TaVSe5 (Pmn21)

TaVSe5 was built from TaVO5 (Pmn21; itself made from Ta2O5 by substitution) by replacing O by Se.

How was it computed?
Structure relaxed by PBE in the program VASP. Also run on that structure: r2SCAN (VASP).

Computing times, on virtual CPUs of a shared server
Method | k-points | One run
PBE (VASP) | 6×6×2 | 3.2 min on 8 CPUs
r2SCAN (VASP) | 6×6×2 | 11 min on 8 CPUs
One run is the wall time to compute the 14-atom cell from scratch, at fixed geometry with those k-points, plus any analysis of its bands, orbitals and charges, which differs between methods.

The cell's proportions changed by 46% as it relaxed.

What does the calculation predict?
Band gap (eV): PBE gives 0.50, r2SCAN gives 0.72
Formation energy (eV/atom): PBE gives −0.410
Volume per atom (Å³): PBE gives 34.90

In PBE the gap is direct; the valence edge is mainly Se p; the conduction edge is mainly V d and Ta d. The machine-learned potential PET-OMAD-S has no result, as it relaxes the crystal to another structure.

Where are the atoms?
Orthorhombic, Pmn21 (No. 31), with a = 4.657 Å, b = 6.973 Å, c = 15.045 Å
Se 2a (0, 0.937, 0.3214), 2a (0, 0.990, 0.6808), 2a (0, 0.597, 0.1271), 2a (0, 0.590, 0.8607), 2a (0, 0.053, 0.0074)
V 2a (0, 0.900, 0.1490)
Ta 2a (0, 0.918, 0.8536)

Ta has 5 Se at 2.29 to 2.65 Å; V has 5 Se at 2.14 to 2.61 Å.